Relaxed structures: Nb14WRh

One point defect at a time was put into Nb14WRh: W-on-Nb antisite (site 3 of 6); C interstitial; He interstitial. The perfect cell has 32 atoms. Its lattice was held, and the atoms relaxed.

Nb14WRh (Cmmm), relaxed in r2SCAN:
{"group": "Cmmm", "cell": {"a": 6.515, "b": 9.338, "c": 9.211}, "sites": [["Nb", "2a", 0, 0, 0], ["Nb", "2b", 0, 0.5, 0], ["Nb", "4e", 0.25, 0.25, 0], ["Nb", "4f", 0.25, 0.25, 0.5], ["Nb", "8n", 0, 0.2501, 0.2526], ["Nb", "8o", 0.2477, 0.5, 0.2574], ["Rh", "2d", 0, 0, 0.5], ["W", "2c", 0, 0.5, 0.5]]}

Nb14WRh (Cmmm), relaxed in PBEsol:
{"group": "Cmmm", "cell": {"a": 6.474, "b": 9.224, "c": 9.143}, "sites": [["Nb", "2a", 0, 0, 0], ["Nb", "2b", 0, 0.5, 0], ["Nb", "4e", 0.25, 0.25, 0], ["Nb", "4f", 0.25, 0.25, 0.5], ["Nb", "8n", 0, 0.2499, 0.253], ["Nb", "8o", 0.2479, 0.5, 0.2565], ["Rh", "2d", 0, 0, 0.5], ["W", "2c", 0, 0.5, 0.5]]}

A neutral W-on-Nb antisite (site 3 of 6) in Nb14WRh (Cmmm), 32-atom cell, relaxed in r2SCAN:
{"group": "C2/m", "cell": {"a": 11.387, "b": 18.422, "c": 6.515, "beta": 124.9}, "sites": [["Nb", "2a", 0, 0, 0], ["Nb", "2b", 0, 0.5, 0], ["Nb", "2d", 0, 0.5, 0.5], ["Nb", "4g", 0, 0.2503, 0], ["Nb", "4h", 0, 0.2504, 0.5], ["Nb", "4i", 0.2466, 0, 0.995], ["Nb", "4i", 0.247, 0, 0.499], ["Nb", "8j", 0.0002, 0.1252, 0.2521], ["Nb", "8j", 0.0002, 0.3741, 0.2499], ["Nb", "8j", 0.2492, 0.1284, 0.7474], ["Nb", "8j", 0.2498, 0.1286, 0.2522], ["Rh", "4e", 0.25, 0.25, 0], ["W", "2c", 0, 0, 0.5], ["W", "4f", 0.25, 0.25, 0.5]]}

A neutral W-on-Nb antisite (site 3 of 6) in Nb14WRh (Cmmm), 32-atom cell, relaxed in PBEsol:
{"group": "C2/m", "cell": {"a": 11.269, "b": 18.286, "c": 6.474, "beta": 125.06}, "sites": [["Nb", "2a", 0, 0, 0], ["Nb", "2b", 0, 0.5, 0], ["Nb", "2c", 0, 0, 0.5], ["Nb", "4g", 0, 0.2497, 0], ["Nb", "4h", 0, 0.2497, 0.5], ["Nb", "4i", 0.2471, 0.5, 0.9958], ["Nb", "4i", 0.2475, 0.5, 0.4992], ["Nb", "8j", 0, 0.3745, 0.7483], ["Nb", "8j", 0.0001, 0.1261, 0.7503], ["Nb", "8j", 0.2492, 0.3721, 0.7476], ["Nb", "8j", 0.2499, 0.3719, 0.252], ["Rh", "4e", 0.25, 0.25, 0], ["W", "2d", 0, 0.5, 0.5], ["W", "4f", 0.25, 0.25, 0.5]]}

A neutral C interstitial in Nb14WRh (Cmmm), 32-atom cell, relaxed in r2SCAN:
33
Lattice="6.5155 0 0 0 -9.3382 0 -3.2578 4.6691 -9.2111" pbc="T T T"
Nb -3.243 -4.63 -9.18
Nb -0.072 -4.63 -9.184
C -1.647 -3.522 -8.067
Nb -0.06 -2.383 -6.962
Nb 3.285 -2.369 -6.96
Nb 1.583 -4.697 -6.857
Nb -1.653 -0.023 -6.885
Nb 1.627 0.001 -6.872
Nb 0.009 2.268 -6.879
Nb 3.204 2.259 -6.887
Nb -1.675 -4.906 -6.587
W 0.033 -4.666 -4.577
Rh 3.186 -4.664 -4.575
Nb -1.627 -2.35 -4.629
Nb 1.638 -2.332 -4.613
Rh 0.007 -0.059 -4.645
W 3.233 -0.058 -4.643
Nb 4.88 2.243 -4.583
Nb 1.624 2.315 -4.621
Nb -0.04 -7.02 -2.411
Nb 3.268 -7.003 -2.419
Nb 4.888 -4.656 -2.411
Nb 1.596 -4.613 -2.403
Nb 1.629 0.003 -2.378
Nb 4.858 -0.028 -2.408
Nb -0.017 -2.304 -2.338
Nb 3.249 -2.299 -2.333
Nb 1.612 -6.75 -0.298
Nb 4.867 -6.985 -0.062
Nb 3.279 -4.601 -0.04
Nb 6.464 -4.606 -0.037
Nb 1.607 -2.325 -0.004
Nb 4.865 -2.34 -0.029

A neutral C interstitial in Nb14WRh (Cmmm), 32-atom cell, relaxed in PBEsol:
33
Lattice="6.4737 0 0 0 -9.2241 0 -3.2368 4.6121 -9.1428" pbc="T T T"
Nb -3.222 -4.575 -9.113
Nb -0.069 -4.574 -9.117
C -1.636 -3.478 -8.007
Nb -0.057 -2.353 -6.906
Nb 3.263 -2.344 -6.903
Nb 1.577 -4.642 -6.814
Nb -1.642 -0.022 -6.841
Nb 1.615 0 -6.831
Nb 0.01 2.236 -6.828
Nb 3.184 2.231 -6.837
Nb -1.662 -4.854 -6.54
Nb -1.618 -2.323 -4.597
Nb 1.626 -2.304 -4.581
Rh 0.007 -0.057 -4.612
W 3.21 -0.056 -4.61
Nb 1.614 2.285 -4.587
W 0.037 -4.61 -4.543
Rh 3.162 -4.608 -4.54
Nb 4.847 2.217 -4.549
Nb -0.041 -6.936 -2.391
Nb 3.247 -6.916 -2.399
Nb 1.586 -4.554 -2.378
Nb 4.854 -4.598 -2.387
Nb 1.617 0.005 -2.354
Nb 4.828 -0.026 -2.384
Nb -0.019 -2.271 -2.324
Nb 3.227 -2.27 -2.319
Nb 1.602 -6.661 -0.294
Nb 4.836 -6.901 -0.058
Nb 3.258 -4.543 -0.04
Nb 6.422 -4.549 -0.039
Nb 1.597 -2.295 -0.004
Nb 4.835 -2.311 -0.029

A neutral He interstitial in Nb14WRh (Cmmm), 32-atom cell, relaxed in r2SCAN:
33
Lattice="6.5155 0 0 0 -9.3382 0 -3.2578 4.6691 -9.2111" pbc="T T T"
Nb -1.53 -2.315 -9.187
Nb 1.53 -2.315 -9.187
Nb 3.258 4.479 -9.197
Nb -1.61 -4.705 -6.88
Nb 1.61 -4.705 -6.88
Nb 3.258 -2.368 -6.893
Nb 0 -2.344 -6.891
Nb -1.646 -0.03 -6.861
Nb 1.646 -0.03 -6.861
Nb 0 2.305 -6.922
Nb 3.258 2.284 -6.901
W 0 -4.703 -4.663
Nb -1.634 2.305 -4.658
Nb 1.634 2.305 -4.658
Rh 3.258 -4.71 -4.649
Nb -1.631 -2.367 -4.642
Nb 1.631 -2.367 -4.642
Rh 0 -0.029 -4.643
W 3.258 -0.036 -4.634
Nb 0 -6.991 -2.5
Nb 1.616 -4.703 -2.418
Nb 4.9 -4.703 -2.418
Nb 0 -2.38 -2.376
Nb 3.258 -2.38 -2.379
Nb 1.655 -0.044 -2.418
Nb 4.861 -0.044 -2.418
Nb 3.258 -7.034 -2.348
He 0 -7.678 -0.644
Nb 0 -4.69 -0.025
Nb 3.258 -4.663 -0.019
Nb 1.63 -2.388 -0.034
Nb 4.885 -2.388 -0.034
Nb 3.258 -0.033 -0.038

A neutral He interstitial in Nb14WRh (Cmmm), 32-atom cell, relaxed in PBEsol:
33
Lattice="6.4737 0 0 0 -9.2241 0 -3.2368 4.6121 -9.1428" pbc="T T T"
Nb -1.523 -2.289 -9.123
Nb 1.523 -2.289 -9.123
Nb 3.237 4.433 -9.13
Nb 0 2.273 -6.867
Nb 3.237 2.257 -6.851
Nb -1.601 -4.647 -6.836
Nb 1.601 -4.647 -6.836
Nb 0 -2.316 -6.835
Nb 3.237 -2.343 -6.845
Nb -1.634 -0.031 -6.82
Nb 1.634 -0.031 -6.82
Rh 3.237 -4.652 -4.616
W 0 -4.645 -4.626
Nb -1.622 -2.338 -4.606
Nb 1.622 -2.338 -4.606
Rh 0 -0.029 -4.606
W 3.237 -0.037 -4.6
Nb -1.626 2.275 -4.625
Nb 1.626 2.275 -4.625
Nb 0 -6.91 -2.479
Nb 1.607 -4.645 -2.391
Nb 4.867 -4.645 -2.391
Nb 3.237 -2.352 -2.361
Nb 0 -2.346 -2.357
Nb 1.642 -0.041 -2.387
Nb 4.832 -0.041 -2.387
Nb 3.237 -6.945 -2.338
He 0 -7.575 -0.642
Nb 0 -4.637 -0.028
Nb 3.237 -4.608 -0.022
Nb 1.621 -2.359 -0.034
Nb 4.853 -2.359 -0.034
Nb 3.237 -0.034 -0.035
